Relaxed structures: Au3Sn2Bi

Films of Au3Sn2Bi with (010) faces were cut to different thicknesses. Each has the bulk's composition, and bare surfaces. Indices refer to the conventional cell of the ordered crystal (P21/m). On the hexagonal axes of the simpler crystal in which Sn and Bi aren't told apart, (010) is of the type {11-20}. The in-plane lattice was held at the bulk's, and all atoms relaxed.

Au3Sn2Bi (P21/m), relaxed in PBEsol:
{"group": "P2_1/m", "cell": {"a": 7.523, "b": 4.215, "c": 9.162, "beta": 106.12}, "sites": [["Au", "2e", 0.1397, 0.75, 0.156], ["Au", "2e", 0.2682, 0.75, 0.5071], ["Au", "2e", 0.3744, 0.75, 0.8368], ["Bi", "2e", 0.028, 0.25, 0.3389], ["Sn", "2e", 0.2484, 0.25, 0.9921], ["Sn", "2e", 0.485, 0.25, 0.6704]]}

The (010) surface of Au3Sn2Bi (P21/m), 4.2 Å film, relaxed in PBEsol:
12
Lattice="9.1626 0.0012 0 -2.0891 7.2263 0 0 0 15.1076" pbc="T T F"
Sn 5.344 4.51 6.194
Bi 1.745 6.981 6.177
Sn -0.265 2.232 6.459
Au 3.734 2.307 7.174
Au 1.375 0.236 7.428
Au 0.571 4.766 7.518
Au 6.503 2.462 7.59
Au 5.699 6.992 7.68
Au 3.34 4.92 7.934
Sn 7.338 4.996 8.649
Bi 5.328 0.246 8.93
Sn 1.729 2.717 8.914

The (010) surface of Au3Sn2Bi (P21/m), 6.3 Å film, relaxed in PBEsol:
18
Lattice="9.1626 0.0012 0 -2.0891 7.2263 0 0 0 17.2151" pbc="T T F"
Bi 3.102 0.163 6.271
Sn 5 3.601 6.569
Au 2.911 5.324 6.571
Au 5.849 6.303 6.605
Au 0.206 4.528 6.651
Sn -0.437 1.757 6.908
Au 1.523 0.792 8.608
Au 4.076 1.866 8.608
Au 6.761 2.764 8.608
Sn 1.968 3.618 8.608
Sn -1.55 5.445 8.608
Bi 3.931 7.058 8.608
Sn -0.437 1.757 10.308
Sn 5 3.601 10.646
Au 0.206 4.528 10.564
Au 2.911 5.324 10.644
Au 5.849 6.303 10.61
Bi 3.102 0.163 10.944

The (010) surface of Au3Sn2Bi (P21/m), 6.3 Å film, relaxed in r2SCAN:
18
Lattice="9.593 0.1666 0 -2.0567 7.082 0 0 0 17.2151" pbc="T T F"
Bi 3.178 0.259 6.255
Au 0.346 4.453 6.62
Au 3.016 5.299 6.634
Au 6.445 6.35 6.636
Sn 5.248 3.783 6.668
Sn -0.454 1.798 6.945
Au 1.562 0.788 8.608
Au 4.316 1.771 8.608
Au 7.019 2.777 8.608
Sn 2.143 3.512 8.608
Sn -1.437 5.215 8.608
Bi 4.335 6.893 8.608
Sn -0.454 1.798 10.27
Sn 5.248 3.783 10.547
Au 0.346 4.453 10.595
Au 3.016 5.299 10.581
Au 6.445 6.35 10.579
Bi 3.178 0.259 10.96

The (010) surface of Au3Sn2Bi (P21/m), 8.4 Å film, relaxed in PBEsol:
24
Lattice="9.1626 0.0012 0 -2.0891 7.2263 0 0 0 19.3227" pbc="T T F"
Sn 5.241 4.238 6.16
Bi 0.917 7.212 6.357
Sn 0.179 1.821 6.573
Au 6.977 6.294 6.81
Au 2.765 5.022 6.925
Au 0.04 4.568 7.183
Bi 4.398 7.223 7.848
Au 4.239 2.168 7.935
Au 6.994 2.968 7.93
Au 1.832 0.827 8.832
Sn 1.968 3.599 9.147
Sn -1.472 5.544 9.428
Sn 8.546 1.683 9.894
Sn 5.105 3.629 10.176
Au 5.241 6.401 10.491
Au 0.08 4.259 11.393
Au 2.834 5.059 11.388
Bi 2.676 0.005 11.475
Au 7.034 2.66 12.14
Au 4.308 2.206 12.398
Au 0.096 0.933 12.513
Sn 6.894 5.406 12.75
Bi 6.157 0.016 12.966
Sn 1.832 2.989 13.163
